Relaxed structures: MgTi2O5

In MgTi2O5, one Mg atom in 6 was replaced by Na or Ga. All runs used one cell of 48 atoms, in which the atoms and the lattice relaxed.

Na substituting for Mg in MgTi2O5 (Cmcm), 1 in 6, spin-polarized, relaxed in r2SCAN:
{"group": "Amm2", "cell": {"a": 10.056, "b": 11.173, "c": 9.811}, "sites": [["Mg", "2b", 0.5, 0, 0.1325], ["Mg", "4d", 0, 0.1647, 0.0282], ["Mg", "4e", 0.5, 0.1656, 0.6379], ["Na", "2a", 0, 0, 0.5273], ["O", "2a", 0, 0, 0.1169], ["O", "2b", 0.5, 0, 0.5485], ["O", "4c", 0.1459, 0, 0.3725], ["O", "4c", 0.1937, 0, 0.6534], ["O", "4c", 0.3161, 0, 0.017], ["O", "4c", 0.368, 0, 0.2846], ["O", "4d", 0, 0.1767, 0.6326], ["O", "4e", 0.5, 0.1686, 0.0486], ["O", "8f", 0.1384, 0.1664, 0.8816], ["O", "8f", 0.1922, 0.1663, 0.1446], ["O", "8f", 0.3118, 0.1654, 0.5198], ["O", "8f", 0.3633, 0.1703, 0.7873], ["Ti", "4c", 0.1871, 0, 0.1968], ["Ti", "4c", 0.3175, 0, 0.4624], ["Ti", "8f", 0.1825, 0.166, 0.7027], ["Ti", "8f", 0.3182, 0.1684, 0.9657]]}

Na substituting for Mg in MgTi2O5 (Cmcm), 1 in 6, spin-polarized, relaxed in PBEsol:
{"group": "Amm2", "cell": {"a": 10.028, "b": 11.162, "c": 9.797}, "sites": [["Mg", "2b", 0.5, 0, 0.1316], ["Mg", "4d", 0, 0.1646, 0.0298], ["Mg", "4e", 0.5, 0.1655, 0.6369], ["Na", "2a", 0, 0, 0.5286], ["O", "2a", 0, 0, 0.1187], ["O", "2b", 0.5, 0, 0.5472], ["O", "4c", 0.1456, 0, 0.3727], ["O", "4c", 0.195, 0, 0.6532], ["O", "4c", 0.3156, 0, 0.0168], ["O", "4c", 0.3682, 0, 0.2847], ["O", "4d", 0, 0.1768, 0.6342], ["O", "4e", 0.5, 0.1687, 0.0471], ["O", "8f", 0.1381, 0.166, 0.8814], ["O", "8f", 0.1931, 0.1662, 0.1444], ["O", "8f", 0.311, 0.1654, 0.5199], ["O", "8f", 0.3635, 0.1708, 0.7875], ["Ti", "4c", 0.1881, 0, 0.1968], ["Ti", "4c", 0.3166, 0, 0.4624], ["Ti", "8f", 0.1829, 0.1658, 0.702], ["Ti", "8f", 0.3173, 0.1683, 0.9659]]}

Na substituting for Mg in MgTi2O5 (Cmcm), 1 in 6, spin-polarized, relaxed in r2SCAN+D3(BJ)-ATM:
{"group": "Amm2", "cell": {"a": 10.026, "b": 11.159, "c": 9.788}, "sites": [["Mg", "2b", 0.5, 0, 0.1324], ["Mg", "4d", 0, 0.1647, 0.0284], ["Mg", "4e", 0.5, 0.1656, 0.6377], ["Na", "2a", 0, 0, 0.5279], ["O", "2a", 0, 0, 0.1165], ["O", "2b", 0.5, 0, 0.5489], ["O", "4c", 0.1453, 0, 0.3728], ["O", "4c", 0.1939, 0, 0.6534], ["O", "4c", 0.3161, 0, 0.0168], ["O", "4c", 0.3681, 0, 0.2846], ["O", "4d", 0, 0.1766, 0.6321], ["O", "4e", 0.5, 0.1686, 0.0491], ["O", "8f", 0.1381, 0.1664, 0.8816], ["O", "8f", 0.1922, 0.1663, 0.1447], ["O", "8f", 0.3118, 0.1654, 0.5197], ["O", "8f", 0.3636, 0.1704, 0.7872], ["Ti", "4c", 0.187, 0, 0.1969], ["Ti", "4c", 0.3174, 0, 0.4625], ["Ti", "8f", 0.1826, 0.166, 0.7025], ["Ti", "8f", 0.3181, 0.1683, 0.9658]]}

Ga substituting for Mg in MgTi2O5 (Cmcm), 1 in 6, spin-polarized, relaxed in r2SCAN:
{"group": "Amm2", "cell": {"a": 10.035, "b": 11.182, "c": 9.718}, "sites": [["Ga", "2a", 0, 0, 0.5204], ["Mg", "2b", 0.5, 0, 0.1415], ["Mg", "4d", 0, 0.1702, 0.0278], ["Mg", "4e", 0.5, 0.1684, 0.6372], ["O", "2a", 0, 0, 0.1154], ["O", "2b", 0.5, 0, 0.5522], ["O", "4c", 0.1342, 0, 0.3834], ["O", "4c", 0.1928, 0, 0.6464], ["O", "4c", 0.3073, 0, 0.0242], ["O", "4c", 0.3597, 0, 0.2878], ["O", "4d", 0, 0.1544, 0.6037], ["O", "4e", 0.5, 0.1638, 0.051], ["O", "8f", 0.1369, 0.1664, 0.8786], ["O", "8f", 0.1814, 0.1688, 0.1477], ["O", "8f", 0.315, 0.168, 0.52], ["O", "8f", 0.3636, 0.1661, 0.7875], ["Ti", "4c", 0.1807, 0, 0.1985], ["Ti", "4c", 0.3196, 0, 0.4689], ["Ti", "8f", 0.1877, 0.166, 0.7014], ["Ti", "8f", 0.3164, 0.1665, 0.9679]]}

Ga substituting for Mg in MgTi2O5 (Cmcm), 1 in 6, spin-polarized, relaxed in PBEsol:
{"group": "Amm2", "cell": {"a": 10.018, "b": 11.168, "c": 9.7}, "sites": [["Ga", "2a", 0, 0, 0.5218], ["Mg", "2b", 0.5, 0, 0.1405], ["Mg", "4d", 0, 0.1702, 0.0286], ["Mg", "4e", 0.5, 0.1684, 0.6362], ["O", "2a", 0, 0, 0.1172], ["O", "2b", 0.5, 0, 0.5508], ["O", "4c", 0.1343, 0, 0.3833], ["O", "4c", 0.1926, 0, 0.6462], ["O", "4c", 0.3072, 0, 0.0241], ["O", "4c", 0.3597, 0, 0.288], ["O", "4d", 0, 0.155, 0.6053], ["O", "4e", 0.5, 0.164, 0.0496], ["O", "8f", 0.1369, 0.1665, 0.8785], ["O", "8f", 0.1822, 0.1687, 0.1477], ["O", "8f", 0.3146, 0.1678, 0.5199], ["O", "8f", 0.3638, 0.1658, 0.7877], ["Ti", "4c", 0.1812, 0, 0.1986], ["Ti", "4c", 0.3189, 0, 0.4691], ["Ti", "8f", 0.1883, 0.1661, 0.7012], ["Ti", "8f", 0.3158, 0.1664, 0.9679]]}

Ga substituting for Mg in MgTi2O5 (Cmcm), 1 in 6, spin-polarized, relaxed in r2SCAN+D3(BJ)-ATM:
{"group": "Amm2", "cell": {"a": 10.005, "b": 11.168, "c": 9.696}, "sites": [["Ga", "2a", 0, 0, 0.521], ["Mg", "2b", 0.5, 0, 0.1411], ["Mg", "4d", 0, 0.17, 0.028], ["Mg", "4e", 0.5, 0.1684, 0.637], ["O", "2a", 0, 0, 0.1149], ["O", "2b", 0.5, 0, 0.5527], ["O", "4c", 0.134, 0, 0.3834], ["O", "4c", 0.1922, 0, 0.6465], ["O", "4c", 0.3075, 0, 0.0239], ["O", "4c", 0.3601, 0, 0.2877], ["O", "4d", 0, 0.1549, 0.6035], ["O", "4e", 0.5, 0.164, 0.0515], ["O", "8f", 0.1366, 0.1664, 0.8787], ["O", "8f", 0.1814, 0.1688, 0.1479], ["O", "8f", 0.3149, 0.1679, 0.5199], ["O", "8f", 0.3638, 0.166, 0.7874], ["Ti", "4c", 0.1808, 0, 0.1985], ["Ti", "4c", 0.3195, 0, 0.4689], ["Ti", "8f", 0.1875, 0.1661, 0.7013], ["Ti", "8f", 0.3164, 0.1665, 0.9679]]}
